Relaxed structures: Mg2PH

In Mg2PH, every P atom was replaced by N or As. Each began in the structure of Mg2PH, and the atoms and the lattice relaxed within its symmetry.

Mg2PH (R-3m), relaxed in PBEsol (Quantum ESPRESSO):
{"group": "R-3m", "cell": {"a": 3.989, "c": 17.7}, "sites": [["H", "3b", 0, 0, 0.5], ["Mg", "6c", 0, 0, 0.3979], ["P", "3a", 0, 0, 0]]}

Mg2PH (R-3m), relaxed in TM (VASP):
{"group": "R-3m", "cell": {"a": 3.973, "c": 17.559}, "sites": [["H", "3b", 0, 0, 0.5], ["Mg", "6c", 0, 0, 0.398], ["P", "3a", 0, 0, 0]]}

Mg2PH (R-3m), relaxed in SCAN (VASP):
{"group": "R-3m", "cell": {"a": 3.992, "c": 17.548}, "sites": [["H", "3b", 0, 0, 0.5], ["Mg", "6c", 0, 0, 0.3977], ["P", "3a", 0, 0, 0]]}

Mg2PH (R-3m), relaxed in vdW-DF (SIESTA):
{"group": "R-3m", "cell": {"a": 4.074, "c": 17.895}, "sites": [["H", "3b", 0, 0, 0.5], ["Mg", "6c", 0, 0, 0.3984], ["P", "3a", 0, 0, 0]]}

Mg2NH (R-3m), relaxed in r2SCAN (VASP):
{"group": "R-3m", "cell": {"a": 3.255, "c": 16.816}, "sites": [["H", "3b", 0, 0, 0.5], ["Mg", "6c", 0, 0, 0.3926], ["N", "3a", 0, 0, 0]]}

Mg2NH (R-3m), relaxed in PBEsol (Quantum ESPRESSO):
{"group": "R-3m", "cell": {"a": 3.255, "c": 16.946}, "sites": [["H", "3b", 0, 0, 0.5], ["Mg", "6c", 0, 0, 0.3927], ["N", "3a", 0, 0, 0]]}

Mg2NH (R-3m), relaxed in TM (VASP):
{"group": "R-3m", "cell": {"a": 3.247, "c": 16.845}, "sites": [["H", "3b", 0, 0, 0.5], ["Mg", "6c", 0, 0, 0.3929], ["N", "3a", 0, 0, 0]]}

Mg2NH (R-3m), relaxed in SCAN (VASP):
{"group": "R-3m", "cell": {"a": 3.249, "c": 16.763}, "sites": [["H", "3b", 0, 0, 0.5], ["Mg", "6c", 0, 0, 0.3927], ["N", "3a", 0, 0, 0]]}

Mg2NH (R-3m), relaxed in vdW-DF (SIESTA):
{"group": "R-3m", "cell": {"a": 3.328, "c": 17.128}, "sites": [["H", "3b", 0, 0, 0.5], ["Mg", "6c", 0, 0, 0.3932], ["N", "3a", 0, 0, 0]]}

Mg2AsH (R-3m), relaxed in PBEsol (Quantum ESPRESSO):
{"group": "R-3m", "cell": {"a": 4.124, "c": 17.835}, "sites": [["As", "3a", 0, 0, 0], ["H", "3b", 0, 0, 0.5], ["Mg", "6c", 0, 0, 0.3988]]}

Mg2AsH (R-3m), relaxed in TM (VASP):
{"group": "R-3m", "cell": {"a": 4.106, "c": 17.675}, "sites": [["As", "3a", 0, 0, 0], ["H", "3b", 0, 0, 0.5], ["Mg", "6c", 0, 0, 0.3988]]}

Mg2AsH (R-3m), relaxed in SCAN (VASP):
{"group": "R-3m", "cell": {"a": 4.12, "c": 17.67}, "sites": [["As", "3a", 0, 0, 0], ["H", "3b", 0, 0, 0.5], ["Mg", "6c", 0, 0, 0.3985]]}

Mg2AsH (R-3m), relaxed in vdW-DF (SIESTA):
{"group": "R-3m", "cell": {"a": 4.221, "c": 18.045}, "sites": [["As", "3a", 0, 0, 0], ["H", "3b", 0, 0, 0.5], ["Mg", "6c", 0, 0, 0.3995]]}

Mg2AsH (R-3m), held on the lattice of Mg2PH, relaxed in r2SCAN (VASP):
{"group": "R-3m", "cell": {"a": 3.998, "c": 17.58}, "sites": [["As", "3a", 0, 0, 0], ["H", "3b", 0, 0, 0.5], ["Mg", "6c", 0, 0, 0.3997]]}

Mg2AsH (R-3m), held on the lattice of Mg2PH, relaxed in PBEsol (Quantum ESPRESSO):
{"group": "R-3m", "cell": {"a": 3.989, "c": 17.7}, "sites": [["As", "3a", 0, 0, 0], ["H", "3b", 0, 0, 0.5], ["Mg", "6c", 0, 0, 0.4]]}

Mg2AsH (R-3m), held on the lattice of Mg2PH, relaxed in TM (VASP):
{"group": "R-3m", "cell": {"a": 3.973, "c": 17.559}, "sites": [["As", "3a", 0, 0, 0], ["H", "3b", 0, 0, 0.5], ["Mg", "6c", 0, 0, 0.4]]}

Mg2AsH (R-3m), held on the lattice of Mg2PH, relaxed in SCAN (VASP):
{"group": "R-3m", "cell": {"a": 3.992, "c": 17.548}, "sites": [["As", "3a", 0, 0, 0], ["H", "3b", 0, 0, 0.5], ["Mg", "6c", 0, 0, 0.3997]]}

Mg2AsH (R-3m), held on the lattice of Mg2PH, relaxed in vdW-DF (SIESTA):
{"group": "R-3m", "cell": {"a": 4.074, "c": 17.894}, "sites": [["As", "3a", 0, 0, 0], ["H", "3b", 0, 0, 0.5], ["Mg", "6c", 0, 0, 0.4005]]}
